Crystal record: TaZr2W2Mo (Amm2)

This crystal was derived from TaNb2W2Mo (Amm2; itself made from NbWMo by substitution) by replacing Nb by Zr.

Method
r2SCAN: meta-GGA DFT, gave the structure
HSE06: hybrid DFT, relaxed for itself

Computing times, on virtual CPUs of a shared AMD EPYC server
Method | k-points | One run
r2SCAN | 11×8×8 | 1.8 min on 1 CPU
r2SCAN+SOC | 11×8×8 | 3.1 min on 8 CPUs
HSE06 | 9×7×7 | 72 s on 6 CPUs
One run is the wall time to compute the 6-atom cell from scratch, at fixed geometry with those k-points, plus any analysis of its bands, orbitals and charges, which differs between methods.

The plasma energy is the unscreened one, from the bands' slopes on the Fermi surface, which was sampled on a fine grid of its own, and not on the k-mesh. It is not the plasmon's energy, which is shifted by transitions between bands. Among metals that have been measured, Drude fits to optical data mostly come within 10% of such values for simple and noble metals. They are up to about 40% lower for transition metals and their compounds, and lower still for strongly correlated ones. The mean over directions is a root mean square. Spin-orbit coupling can matter with Ta and W: in tests on metals with 5d elements, it lowered the plasma energy by 5% typically and 17% at most. The resistivity is only the part that phonons cause in a perfect, ordered crystal, by the Boltzmann equation with harmonic phonons and no thermal expansion. In tests, half of 74 compounds measured 1.1 to 2 times r2SCAN's value, or 1.2 to 2.1 times PBEsol's, in part from their defects. A quarter measured more, carbides often several times as much, and a few about a third less than was computed. Spin-orbit coupling is left out, and can matter with Ta or W: in tests with Ta, W, Re, Ir and Pt, leaving it out put the resistivity 4 to 36% low. The mean over directions is the inverse of the mean conductivity, and is near a polycrystal's value. HSE06 tends to make a metal's bands too wide and its moments too large, so a GGA is often nearer to measurement.

Properties
Property | Method and value
Formation energy (eV/atom) | r2SCAN gives 0.105, HSE06 gives 0.137
Volume per atom (Å³) | r2SCAN gives 18.01, HSE06 gives 17.93
Resistivity from phonons at 300 K (mean over directions), in μΩ cm | r2SCAN gives 33.2
Drude plasma energy (mean over directions), in eV | r2SCAN gives 5.61

It has no band gap in r2SCAN. It has none in HSE06 either.

Stability
At 0 K, r2SCAN finds no imaginary vibration in a supercell of 216 atoms. In r2SCAN it is unstable against its elements.

Structure
The crystal is orthorhombic (Amm2). Its primitive cell in POSCAR format:
TaZr2W2Mo
1.0
3.2528 0 0
0 2.3743 6.995
0 -2.3743 6.995
Zr Mo Ta W
2 1 1 2
Direct
0.5 0.1633 0.1633
0 0.6744 0.6744
0 0.9908 0.9908
0.5 0.4911 0.4911
0.5 0.844 0.844
0 0.3364 0.3364